Relaxed structures: Pd3PtGe2Si2

A uniaxial stress strained Pd3PtGe2Si2 along [100]. Positive strain is tensile. Indices refer to the conventional cell of the ordered crystal (Pm). The atoms and the rest of the lattice relaxed, so that the only stress is the imposed one.

Pd3PtGe2Si2 (Pm), -0.5% uniaxial strain along [100], relaxed in PBEsol (GPAW):
{"group": "Pm", "cell": {"a": 5.646, "b": 3.551, "c": 6.102, "beta": 90.03}, "sites": [["Ge", "1a", 0.9331, 0, 0.4186], ["Ge", "1b", 0.0677, 0.5, 0.9207], ["Pd", "1a", 0.2615, 0, 0.6871], ["Pd", "1b", 0.2565, 0.5, 0.3096], ["Pd", "1b", 0.7369, 0.5, 0.1912], ["Pt", "1a", 0.7421, 0, 0.8094], ["Si", "1a", 0.4322, 0, 0.0811], ["Si", "1b", 0.57, 0.5, 0.5822]]}

Pd3PtGe2Si2 (Pm), +0.5% uniaxial strain along [100], relaxed in PBEsol (GPAW):
{"group": "Pm", "cell": {"a": 5.703, "b": 3.529, "c": 6.092, "beta": 90.04}, "sites": [["Ge", "1a", 0.9346, 0, 0.4198], ["Ge", "1b", 0.0659, 0.5, 0.9212], ["Pd", "1a", 0.2626, 0, 0.6875], ["Pd", "1b", 0.2574, 0.5, 0.3091], ["Pd", "1b", 0.7361, 0.5, 0.1919], ["Pt", "1a", 0.7412, 0, 0.8093], ["Si", "1a", 0.4323, 0, 0.0801], ["Si", "1b", 0.57, 0.5, 0.5812]]}

Pd3PtGe2Si2 (Pm), +1% uniaxial strain along [100], relaxed in PBEsol (GPAW):
{"group": "Pm", "cell": {"a": 5.732, "b": 3.517, "c": 6.09, "beta": 90.05}, "sites": [["Ge", "1a", 0.9354, 0, 0.4204], ["Ge", "1b", 0.0649, 0.5, 0.9215], ["Pd", "1a", 0.2632, 0, 0.6877], ["Pd", "1b", 0.2579, 0.5, 0.3089], ["Pd", "1b", 0.7357, 0.5, 0.1922], ["Pt", "1a", 0.7406, 0, 0.8092], ["Si", "1a", 0.4324, 0, 0.0794], ["Si", "1b", 0.5699, 0.5, 0.5805]]}

Pd3PtGe2Si2 (Pm), +1% uniaxial strain along [100], other dimensions held, relaxed in PBEsol (GPAW):
{"group": "Pm", "cell": {"a": 5.732, "b": 3.541, "c": 6.097, "beta": 90.04}, "sites": [["Ge", "1a", 0.9354, 0, 0.4196], ["Ge", "1b", 0.0647, 0.5, 0.9208], ["Pd", "1a", 0.2624, 0, 0.6879], ["Pd", "1b", 0.2583, 0.5, 0.3087], ["Pd", "1b", 0.7363, 0.5, 0.1923], ["Pt", "1a", 0.7402, 0, 0.809], ["Si", "1a", 0.4329, 0, 0.0803], ["Si", "1b", 0.5696, 0.5, 0.5814]]}
